Tetragonal Fe2AlSi from first principles

The starting structure is a calculated one from the Alexandria database (agm003186198).

r2SCAN: meta-GGA DFT (our DFT code), gave the structure
HSE06: hybrid DFT (our DFT code), at the r2SCAN geometry
PBEsol: plane-wave DFT (our DFT code), relaxed for itself
MACE-MPA-0: machine-learned potential, relaxed for itself

Computing times, on virtual CPUs of a shared AMD EPYC server
Method | k-points | One run
r2SCAN (our DFT code) | 14×14×7 | 23 s on 1 CPU
r2SCAN (VASP) | 14×14×7 | not given
PBEsol (our DFT code) | 14×14×7 | 22 s on 1 CPU
r2SCAN+SOC (VASP) | 14×14×7 | not given
MGGAC (VASP) | 14×14×7 | not given
r2SCAN (our DFT code, second run) | 14×14×7 | 15 s on 1 CPU
HSE06 (our DFT code) | 13×13×7 | 27 s on 4 CPUs
HISS (our DFT code) | 13×13×7 | 27 s on 4 CPUs
MACE-MPA-0 | n/a | under 1 s on 1 CPU
PBEsol+DMFT (w2dynamics) | 12×12×6 | not given
One run is the wall time to compute the 4-atom cell from scratch, at fixed geometry with those k-points, plus any analysis of its bands, orbitals and charges, which differs between methods. DMFT's k-points and times are for primitive cells, which can have fewer atoms, and one run covers its bands and all the iterations of its loop.

The properties listed below are for a state with no moment on Fe. The Fermi velocity is from interpolated bands, which at times puts it 10 to 20% too low. HSE06 tends to make a metal's bands too wide and its moments too large, so a GGA is often nearer to measurement. The density of states is a broadened average over interpolated bands, and can be 20% or more from the value at the Fermi level itself.

The crystal is tetragonal (P4/mmm). Its primitive cell in JSON:
{"lattice_angstrom": [[2.7774, 0.0, 0.0], [0.0, 2.7774, 0.0], [0.0, 0.0, 5.5791]], "species": ["Al", "Si", "Fe", "Fe"], "fractional": [[0.5, 0.5, 0.0], [0.5, 0.5, 0.5], [0.0, 0.0, 0.2657], [0.0, 0.0, 0.7343]]}

At 0 K, PBEsol finds no imaginary vibration at the zone centre.

Property | r2SCAN | HSE06 | PBEsol | MACE-MPA-0
Formation energy (eV/atom) | −0.251 | n/a | −0.561 | −0.450
Volume per atom (Å³) | 10.76 | n/a | 10.76 | 10.85
Bulk modulus (GPa) | n/a | n/a | 226 | 226
Density of states at E_F (states/eV per atom) | 0.84 | 0.26 | 0.88 | n/a
Shear modulus (GPa) | n/a | n/a | 138 | 129
Debye temperature from elasticity (K) | n/a | n/a | 694 | 673
Highest phonon at Γ (cm⁻¹) | n/a | n/a | 383 | 326
Mean Fermi velocity (10⁵ m/s) | 2.8 | 6.3 | 2.8 | n/a

It has no band gap in r2SCAN, and the states at the Fermi level are mainly Fe d. It has none in HSE06 or HISS either. Dynamical mean-field theory (PBEsol+DMFT in w2dynamics; U = 6.6 eV and J = 0.82 eV on Fe d) describes the paramagnet at 600 K. Such results depend on U and J. The paramagnet is a Fermi liquid. It has a mass enhancement of 1.4 and no large unscreened d moment.